Fe2Co5Zn (I4/mmm)

Fe2Co5Zn was built from Fe2Ni5Zn (I4/mmm) by replacing Ni by Co.

The DFT code relaxed the cell in PBEsol, with the DFT code's soft PAW datasets, plane waves to 420 eV, Gaussian smearing of 0.1 eV. That geometry also served for the hybrid HSE06. A copy was also relaxed with the machine-learned potential MACE-MPA-0 and r2SCAN.

Computing times, on virtual CPUs of a shared AMD EPYC server
Method | k-points | One run
PBEsol | 10×10×10 | 1.8 min on 1 CPU
r2SCAN | 10×10×10 | 81 s on 1 CPU
HSE06 | 8×8×8 | 89 s on 16 CPUs
MACE-MPA-0 | n/a | under 1 s on 1 CPU
PBEsol+DMFT (w2dynamics) | 10×10×10 | not given
One run is the wall time to compute the 8-atom cell from scratch, at fixed geometry with those k-points, plus any analysis of its bands, orbitals and charges, which differs between methods. DMFT's k-points and times are for primitive cells, which can have fewer atoms, and one run covers its bands and all the iterations of its loop.

The cell's proportions changed by 42% as it relaxed. HSE06 tends to make a metal's bands too wide and its moments too large, so a GGA is often nearer to measurement. The density of states is a broadened average over interpolated bands, and can be 20% or more from the value at the Fermi level itself. Bulk Fe2Co5Zn was computed with parallel spins. At its relaxed geometry under PBEsol, one antiparallel start ends about 85 meV per magnetic atom higher, and no other order was tried.

data_Fe2Co5Zn
_symmetry_space_group_name_H-M 'I4/mmm'
_symmetry_Int_Tables_number 139
_cell_length_a 3.975
_cell_length_b 3.975
_cell_length_c 11.11
_cell_angle_alpha 90
_cell_angle_beta 90
_cell_angle_gamma 90
loop_
_atom_site_label
_atom_site_fract_x
_atom_site_fract_y
_atom_site_fract_z
Fe1 0 0 0.2515
Co1 0 0 0
Co2 0 0.5 0.1276
Zn1 0 0 0.5

At 0 K, MACE-MPA-0 finds no imaginary vibration in a supercell of 64 atoms.

Property | PBEsol | HSE06 | MACE-MPA-0 | r2SCAN
Formation energy (eV/atom) | 0.003 | n/a | 0.001 | −0.126
Spin moment per atom (μB) | 1.65 | 1.87 | n/a | 1.82
Volume per atom (Å³) | 10.97 | n/a | 11.70 | 11.38
Bulk modulus (GPa) | n/a | n/a | 186 | n/a
Density of states at E_F (states/eV per atom) | 0.92 | 0.22 | n/a | 0.46

It has no band gap in PBEsol, and the states at the Fermi level are mainly Co d. It has none in HSE06 either. Dynamical mean-field theory (PBEsol+DMFT in w2dynamics; U = 7.3 eV and J = 0.88 eV on Co d; U = 6.6 eV and J = 0.82 eV on Fe d) describes the paramagnet at 600 K. Such results depend on U and J. The paramagnet is a bad metal, in which d electrons of Fe scatter too strongly to form quasiparticles, so it has no mass enhancement. It has unscreened d moments of up to 2.3 μB.